Relaxed structures: Ba2BiTaO6

In Ba2BiTaO6, one Bi atom in 4 was replaced by V, Ga or Ru. All runs used one cell of 40 atoms, in which the atoms and the lattice relaxed.

Ba2BiTaO6 (C2/m), relaxed in r2SCAN+D3(BJ):
{"group": "C2/m", "cell": {"a": 10.43, "b": 6.025, "c": 6.095, "beta": 125.31}, "sites": [["Ba", "4i", 0.2489, 0, 0.7444], ["Bi", "2a", 0, 0, 0], ["O", "4i", 0.229, 0.5, 0.7941], ["O", "8j", 0.0353, 0.2675, 0.3078], ["Ta", "2d", 0, 0.5, 0.5]]}

V substituting for Bi in Ba2BiTaO6 (C2/m), 1 in 4, spin-polarized, relaxed in HSE06:
{"group": "C2/m", "cell": {"a": 12.075, "b": 11.959, "c": 10.321, "beta": 125.21}, "sites": [["Ba", "4i", 0.1213, 0, 0.763], ["Ba", "4i", 0.1457, 0.5, 0.7576], ["Ba", "8j", 0.1202, 0.237, 0.2417], ["Bi", "2b", 0, 0.5, 0], ["Bi", "4h", 0, 0.2449, 0.5], ["O", "4i", 0.1228, 0, 0.2333], ["O", "4i", 0.1687, 0.5, 0.2771], ["O", "8j", 0.1058, 0.1152, 0.4585], ["O", "8j", 0.1152, 0.3659, 0.9573], ["O", "8j", 0.1274, 0.1289, 0.9957], ["O", "8j", 0.1498, 0.3838, 0.5078], ["O", "8j", 0.162, 0.2331, 0.7712], ["Ta", "4e", 0.25, 0.25, 0], ["Ta", "4i", 0.2427, 0, 0.4985], ["V", "2a", 0, 0, 0]]}

V substituting for Bi in Ba2BiTaO6 (C2/m), 1 in 4, spin-polarized, relaxed in PBEsol:
{"group": "C2/m", "cell": {"a": 12.014, "b": 11.904, "c": 10.303, "beta": 125.45}, "sites": [["Ba", "4i", 0.1207, 0, 0.7648], ["Ba", "4i", 0.1424, 0.5, 0.7553], ["Ba", "8j", 0.12, 0.2368, 0.2407], ["Bi", "2b", 0, 0.5, 0], ["Bi", "4h", 0, 0.2468, 0.5], ["O", "4i", 0.1267, 0, 0.2327], ["O", "4i", 0.1719, 0.5, 0.277], ["O", "8j", 0.1066, 0.1157, 0.4517], ["O", "8j", 0.1119, 0.3661, 0.9509], ["O", "8j", 0.1255, 0.1281, 0.9935], ["O", "8j", 0.1422, 0.3842, 0.5031], ["O", "8j", 0.1655, 0.2311, 0.7713], ["Ta", "4e", 0.25, 0.25, 0], ["Ta", "4i", 0.2435, 0, 0.4984], ["V", "2a", 0, 0, 0]]}

V substituting for Bi in Ba2BiTaO6 (C2/m), 1 in 4, spin-polarized, relaxed in r2SCAN:
{"group": "C2/m", "cell": {"a": 12.082, "b": 11.98, "c": 10.353, "beta": 125.34}, "sites": [["Ba", "4i", 0.1216, 0, 0.7629], ["Ba", "4i", 0.142, 0.5, 0.7554], ["Ba", "8j", 0.1204, 0.2382, 0.2419], ["Bi", "2b", 0, 0.5, 0], ["Bi", "4h", 0, 0.2462, 0.5], ["O", "4i", 0.125, 0, 0.2345], ["O", "4i", 0.1678, 0.5, 0.2769], ["O", "8j", 0.1083, 0.1154, 0.4589], ["O", "8j", 0.1157, 0.366, 0.9586], ["O", "8j", 0.1266, 0.1289, 0.9945], ["O", "8j", 0.1451, 0.3843, 0.5044], ["O", "8j", 0.1613, 0.2341, 0.7711], ["Ta", "4e", 0.25, 0.25, 0], ["Ta", "4i", 0.2435, 0, 0.4983], ["V", "2a", 0, 0, 0]]}

V substituting for Bi in Ba2BiTaO6 (C2/m), 1 in 4, spin-polarized, relaxed in r2SCAN+D3(BJ):
{"group": "C2/m", "cell": {"a": 12.051, "b": 11.941, "c": 10.321, "beta": 125.43}, "sites": [["Ba", "4i", 0.1218, 0, 0.763], ["Ba", "4i", 0.1405, 0.5, 0.7542], ["Ba", "8j", 0.1206, 0.239, 0.2424], ["Bi", "2b", 0, 0.5, 0], ["Bi", "4h", 0, 0.2466, 0.5], ["O", "4i", 0.1264, 0, 0.2356], ["O", "4i", 0.1685, 0.5, 0.2764], ["O", "8j", 0.1085, 0.1157, 0.4584], ["O", "8j", 0.115, 0.3662, 0.9569], ["O", "8j", 0.126, 0.1288, 0.994], ["O", "8j", 0.1432, 0.3841, 0.5018], ["O", "8j", 0.1621, 0.2336, 0.7709], ["Ta", "4e", 0.25, 0.25, 0], ["Ta", "4i", 0.2433, 0, 0.498], ["V", "2a", 0, 0, 0]]}

V substituting for Bi in Ba2BiTaO6 (C2/m), 1 in 4, spin-polarized, relaxed in B3LYP:
{"group": "C2/m", "cell": {"a": 12.177, "b": 12.094, "c": 10.456, "beta": 125.26}, "sites": [["Ba", "4i", 0.1207, 0, 0.7637], ["Ba", "4i", 0.1437, 0.5, 0.7567], ["Ba", "8j", 0.1201, 0.2365, 0.2413], ["Bi", "2b", 0, 0.5, 0], ["Bi", "4h", 0, 0.2442, 0.5], ["O", "4i", 0.1244, 0, 0.2321], ["O", "4i", 0.1689, 0.5, 0.2775], ["O", "8j", 0.1078, 0.115, 0.4581], ["O", "8j", 0.116, 0.3656, 0.9592], ["O", "8j", 0.1269, 0.1295, 0.9937], ["O", "8j", 0.1458, 0.3848, 0.504], ["O", "8j", 0.1615, 0.235, 0.7718], ["Ta", "4e", 0.25, 0.25, 0], ["Ta", "4i", 0.2448, 0, 0.5003], ["V", "2a", 0, 0, 0]]}

Ga substituting for Bi in Ba2BiTaO6 (C2/m), 1 in 4, relaxed in HSE06 (doubtful: the cells may differ in a second way, such as a distortion that only some of them made, so their differences needn't come from the stated change):
40
Lattice="-3.6052 6.0509 4.9556 -3.6059 -6.0527 4.9574 10.4511 0.0006 -0.1801" pbc="T T T"
Ba 7.175 0.02 0.927
O 1.514 0.027 1.043
O 3.961 1.465 1.34
O 4.043 -1.332 1.357
O -1.02 1.639 1.451
Ta 3.327 0.028 2.471
Ta -1.797 3.019 2.548
O 7.556 -1.642 3.029
O 7.455 1.596 3.332
O 2.154 1.438 3.406
O 2.267 -1.34 3.5
Ba -0.13 -0.007 3.498
Ba 5.128 3.086 3.53
O 7.722 4.456 3.568
Ba 5.249 -3.256 3.694
O -0.373 -2.788 3.74
O 4.701 0.149 3.766
O -0.499 2.735 3.994
Ga 6.839 5.648 4.782
Bi 1.612 -2.918 4.872
Bi 1.617 2.933 4.873
Bi -3.611 0.097 4.964
O 3.732 2.724 5.747
O 3.597 -2.798 6.008
O -1.472 0.142 5.979
O 5.957 4.454 5.993
Ba -2.021 -3.258 6.051
Ba 3.359 -0.01 6.247
Ba -1.898 3.086 6.213
O 0.961 -1.347 6.252
O 1.074 1.432 6.333
O -4.221 1.592 6.419
O -4.335 -1.641 6.709
Ta 5.025 3.019 7.195
Ta -0.099 0.027 7.275
O 4.25 1.639 8.295
O -0.816 -1.329 8.395
O -0.732 1.467 8.399
O 1.714 0.03 8.702
Ba -3.948 0.013 8.819

Ga substituting for Bi in Ba2BiTaO6 (C2/m), 1 in 4, relaxed in B3LYP (doubtful: the cells may differ in a second way, such as a distortion that only some of them made, so their differences needn't come from the stated change):
40
Lattice="-3.6343 6.1439 5.0145 -3.633 -6.143 5.0144 10.5556 -0.0011 -0.1654" pbc="T T T"
O 1.514 0.032 1.023
Ba 7.24 0.019 0.955
O 4.115 -1.323 1.379
O 4.014 1.48 1.373
O -1.04 1.687 1.494
Ta 3.392 0.028 2.516
Ta -1.814 3.077 2.582
O 7.648 -1.675 3.077
O 2.181 1.448 3.442
O 7.519 1.618 3.384
O 2.3 -1.356 3.521
Ba -0.128 -0.003 3.516
Ba 5.176 3.133 3.576
O 7.79 4.508 3.623
Ba 5.319 -3.343 3.764
O -0.365 -2.835 3.777
O 4.748 0.152 3.828
O -0.51 2.785 4.048
Bi 1.637 -2.929 4.938
Bi 1.639 2.949 4.938
Ga 6.915 5.688 4.855
Bi -3.639 0.123 5.022
O 3.788 2.78 5.827
O -1.47 0.148 6.046
Ba -2.041 -3.341 6.114
O 3.64 -2.838 6.1
Ba -1.899 3.134 6.298
O -4.516 4.51 6.254
O 0.982 -1.351 6.35
Ba 3.405 -0.003 6.358
O 1.092 1.453 6.439
O -4.24 1.62 6.493
O -4.375 -1.67 6.797
Ta 5.089 3.076 7.293
Ta -0.115 0.027 7.36
O 4.316 1.685 8.381
O -0.834 -1.334 8.49
O -0.746 1.47 8.507
Ba -3.963 0.021 8.922
O 1.761 0.032 8.854

Ru substituting for Bi in Ba2BiTaO6 (C2/m), 1 in 4, spin-polarized, relaxed in HSE06:
{"group": "C2/m", "cell": {"a": 12.051, "b": 11.941, "c": 10.349, "beta": 125.26}, "sites": [["Ba", "4i", 0.1204, 0, 0.7629], ["Ba", "4i", 0.1413, 0.5, 0.7548], ["Ba", "8j", 0.1203, 0.2356, 0.2417], ["Bi", "2b", 0, 0.5, 0], ["Bi", "4h", 0, 0.245, 0.5], ["O", "4i", 0.1315, 0, 0.2415], ["O", "4i", 0.1701, 0.5, 0.2755], ["O", "8j", 0.1071, 0.1153, 0.4587], ["O", "8j", 0.1148, 0.3657, 0.9567], ["O", "8j", 0.1265, 0.1284, 0.9942], ["O", "8j", 0.1432, 0.3837, 0.4983], ["O", "8j", 0.1624, 0.2338, 0.7718], ["Ru", "2a", 0, 0, 0], ["Ta", "4e", 0.25, 0.25, 0], ["Ta", "4i", 0.2448, 0, 0.5011]]}

Ru substituting for Bi in Ba2BiTaO6 (C2/m), 1 in 4, spin-polarized, relaxed in PBEsol:
{"group": "C2/m", "cell": {"a": 11.988, "b": 11.896, "c": 10.322, "beta": 125.46}, "sites": [["Ba", "4i", 0.1192, 0, 0.7653], ["Ba", "4i", 0.1386, 0.5, 0.7527], ["Ba", "8j", 0.1204, 0.2371, 0.2414], ["Bi", "2b", 0, 0.5, 0], ["Bi", "4h", 0, 0.2466, 0.5], ["O", "4i", 0.1357, 0, 0.2418], ["O", "4i", 0.1737, 0.5, 0.2759], ["O", "8j", 0.1083, 0.1162, 0.4526], ["O", "8j", 0.1117, 0.3662, 0.9506], ["O", "8j", 0.1246, 0.1284, 0.9928], ["O", "8j", 0.1358, 0.3842, 0.4934], ["O", "8j", 0.1655, 0.2315, 0.7716], ["Ru", "2a", 0, 0, 0], ["Ta", "4e", 0.25, 0.25, 0], ["Ta", "4i", 0.2451, 0, 0.5001]]}

Ru substituting for Bi in Ba2BiTaO6 (C2/m), 1 in 4, spin-polarized, relaxed in r2SCAN:
{"group": "C2/m", "cell": {"a": 12.071, "b": 11.963, "c": 10.376, "beta": 125.38}, "sites": [["Ba", "4i", 0.1207, 0, 0.7625], ["Ba", "4i", 0.1382, 0.5, 0.7531], ["Ba", "8j", 0.1206, 0.2373, 0.2421], ["Bi", "2b", 0, 0.5, 0], ["Bi", "4h", 0, 0.2462, 0.5], ["O", "4i", 0.1336, 0, 0.2431], ["O", "4i", 0.1693, 0.5, 0.2755], ["O", "8j", 0.1097, 0.1156, 0.4595], ["O", "8j", 0.1152, 0.3659, 0.958], ["O", "8j", 0.1261, 0.1286, 0.9933], ["O", "8j", 0.1392, 0.3841, 0.4953], ["O", "8j", 0.1617, 0.2347, 0.7715], ["Ru", "2a", 0, 0, 0], ["Ta", "4e", 0.25, 0.25, 0], ["Ta", "4i", 0.2452, 0, 0.5003]]}

Ru substituting for Bi in Ba2BiTaO6 (C2/m), 1 in 4, spin-polarized, relaxed in r2SCAN+D3(BJ):
{"group": "C2/m", "cell": {"a": 12.045, "b": 11.924, "c": 10.341, "beta": 125.45}, "sites": [["Ba", "4i", 0.121, 0, 0.7625], ["Ba", "4i", 0.1371, 0.5, 0.7523], ["Ba", "8j", 0.1208, 0.2382, 0.2426], ["Bi", "2b", 0, 0.5, 0], ["Bi", "4h", 0, 0.2466, 0.5], ["O", "4i", 0.1345, 0, 0.2438], ["O", "4i", 0.1701, 0.5, 0.2749], ["O", "8j", 0.1096, 0.1159, 0.4593], ["O", "8j", 0.1145, 0.3661, 0.9564], ["O", "8j", 0.1259, 0.1285, 0.9931], ["O", "8j", 0.138, 0.384, 0.4931], ["O", "8j", 0.1625, 0.234, 0.7713], ["Ru", "2a", 0, 0, 0], ["Ta", "4e", 0.25, 0.25, 0], ["Ta", "4i", 0.2449, 0, 0.5]]}

Ru substituting for Bi in Ba2BiTaO6 (C2/m), 1 in 4, spin-polarized, relaxed in B3LYP:
{"group": "C2/m", "cell": {"a": 12.164, "b": 12.077, "c": 10.477, "beta": 125.31}, "sites": [["Ba", "4i", 0.1201, 0, 0.763], ["Ba", "4i", 0.1391, 0.5, 0.7541], ["Ba", "8j", 0.1204, 0.2359, 0.2417], ["Bi", "2b", 0, 0.5, 0], ["Bi", "4h", 0, 0.2444, 0.5], ["O", "4i", 0.1341, 0, 0.2418], ["O", "4i", 0.1704, 0.5, 0.2762], ["O", "8j", 0.1091, 0.1152, 0.4586], ["O", "8j", 0.1157, 0.3656, 0.9587], ["O", "8j", 0.1258, 0.1292, 0.9918], ["O", "8j", 0.1395, 0.3846, 0.4944], ["O", "8j", 0.1622, 0.2358, 0.7723], ["Ru", "2a", 0, 0, 0], ["Ta", "4e", 0.25, 0.25, 0], ["Ta", "4i", 0.2464, 0, 0.5021]]}
